Relaxed structures: Y5ScPt6

One point defect at a time was put into Y5ScPt6: Y vacancy (next to 8 Pt, 2 Sc and 4 Y); Pt vacancy (next to 6 Pt, 1 Sc and 7 Y). The perfect cell has 24 atoms. Its lattice was held, and the atoms relaxed.

Y5ScPt6 (C2/m), relaxed in r2SCAN:
{"group": "C2/m", "cell": {"a": 8.462, "b": 14.647, "c": 4.869, "beta": 125.13}, "sites": [["Pt", "4i", 0.2366, 0.5, 0.2366], ["Pt", "8j", 0.2389, 0.3416, 0.7387], ["Sc", "2d", 0, 0.5, 0.5], ["Y", "2a", 0, 0, 0], ["Y", "4g", 0, 0.3329, 0], ["Y", "4h", 0, 0.1663, 0.5]]}

Y5ScPt6 (C2/m), relaxed in PBEsol:
{"group": "C2/m", "cell": {"a": 8.383, "b": 14.533, "c": 4.822, "beta": 125.12}, "sites": [["Pt", "4i", 0.2359, 0.5, 0.2358], ["Pt", "8j", 0.2394, 0.342, 0.7392], ["Sc", "2d", 0, 0.5, 0.5], ["Y", "2a", 0, 0, 0], ["Y", "4g", 0, 0.3323, 0], ["Y", "4h", 0, 0.166, 0.5]]}

A neutral Y vacancy (next to 8 Pt, 2 Sc and 4 Y) in Y5ScPt6 (C2/m), 24-atom cell, relaxed in r2SCAN:
23
Lattice="4.8689 6.9205 0 4.8689 -6.9205 0 -2.4345 -3.4603 -7.3233" pbc="T T T"
Pt -0.022 -5.143 -7.051
Pt 4.891 -1.777 -7.051
Y 2.434 3.46 -7.107
Pt 2.45 -5.435 -5.302
Pt 2.419 -1.486 -5.302
Y 0 0 -5.101
Y 4.869 0 -4.852
Pt 7.31 -1.651 -4.813
Pt 2.428 1.651 -4.813
Y 4.603 -3.493 -4.586
Y 0.266 -3.428 -4.586
Y 2.392 -0.553 -2.454
Y 7.346 0.553 -2.454
Pt 5.203 -5.401 -2.359
Pt 5.179 -1.578 -2.394
Pt -0.334 -1.519 -2.359
Pt 4.559 1.578 -2.394
Y 2.434 3.46 -2.389
Sc 4.617 -3.505 -0.298
Sc 5.121 3.505 -0.298
Pt 7.305 -1.639 -0.055
Pt 2.433 1.639 -0.055
Y 4.869 0 -0.031

A neutral Y vacancy (next to 8 Pt, 2 Sc and 4 Y) in Y5ScPt6 (C2/m), 24-atom cell, relaxed in PBEsol:
23
Lattice="4.8224 6.8566 0 4.8224 -6.8566 0 -2.4112 -3.4283 -7.2663" pbc="T T T"
Y 2.411 3.428 -7.062
Pt -0.023 -5.098 -6.99
Pt 4.846 -1.759 -6.99
Pt 2.427 -5.379 -5.26
Pt 2.395 -1.478 -5.26
Y 0 0 -5.036
Pt 7.236 -1.632 -4.785
Y 4.822 0 -4.81
Pt 2.408 1.632 -4.785
Y 4.567 -3.46 -4.555
Y 0.256 -3.396 -4.555
Pt 5.146 -1.555 -2.376
Y 2.376 -0.57 -2.43
Y 7.269 0.57 -2.43
Pt 4.499 1.555 -2.376
Y 2.411 3.428 -2.387
Pt 5.169 -5.364 -2.346
Pt -0.347 -1.492 -2.346
Sc 4.602 -3.477 -0.287
Sc 5.043 3.477 -0.287
Pt 7.232 -1.642 -0.054
Pt 2.413 1.642 -0.054
Y 4.822 0 -0.031

A neutral Pt vacancy (next to 6 Pt, 1 Sc and 7 Y) in Y5ScPt6 (C2/m), 24-atom cell, relaxed in r2SCAN:
23
Lattice="4.8689 6.9205 0 4.8689 -6.9205 0 -2.4345 -3.4603 -7.3233" pbc="T T T"
Y 2.442 -10.352 -7.281
Pt 4.878 -5.289 -7.309
Pt 4.905 -1.664 -7.294
Pt -0.034 -1.642 -7.289
Sc 2.43 0.019 -7.31
Pt 2.411 -5.276 -5.016
Pt 2.437 -1.657 -4.995
Pt 2.468 1.661 -4.991
Y 4.834 -6.951 -4.884
Y 0.021 -3.495 -4.878
Y 4.852 -3.51 -4.88
Y 4.905 -0.041 -4.899
Y 2.43 0.013 -2.455
Y 2.429 -3.451 -2.446
Y 7.306 -3.453 -2.44
Pt 4.902 -1.793 -2.417
Pt -0.038 -1.749 -2.382
Y 7.305 0.023 -2.41
Pt 4.864 -5.116 -2.296
Pt 4.868 1.826 -2.236
Pt 2.421 -1.822 -0.056
Sc 4.873 -3.444 -0.025
Y 4.863 -0.004 -0.008

A neutral Pt vacancy (next to 6 Pt, 1 Sc and 7 Y) in Y5ScPt6 (C2/m), 24-atom cell, relaxed in PBEsol:
23
Lattice="4.8224 6.8566 0 4.8224 -6.8566 0 -2.4112 -3.4283 -7.2663" pbc="T T T"
Pt 4.835 -5.243 -7.253
Pt -0.02 -1.619 -7.252
Pt 4.843 -1.641 -7.251
Sc 2.408 0.017 -7.257
Y 7.24 -3.393 -7.214
Pt 2.392 -5.207 -4.986
Pt 2.415 -1.642 -4.965
Pt 2.442 1.624 -4.96
Y 4.867 -0.046 -4.85
Y 4.782 -6.892 -4.84
Y 0.021 -3.461 -4.844
Y 4.805 -3.48 -4.845
Y 2.403 -3.417 -2.436
Y 7.237 -3.417 -2.435
Pt 4.842 -1.782 -2.37
Y 2.404 0.01 -2.432
Y 7.237 0.025 -2.385
Pt 4.819 -5.071 -2.275
Pt -0.028 -1.728 -2.328
Pt 4.818 1.804 -2.242
Sc 4.827 -3.411 -0.025
Pt 2.397 -1.811 -0.037
Y 4.816 -0.001 -0.012
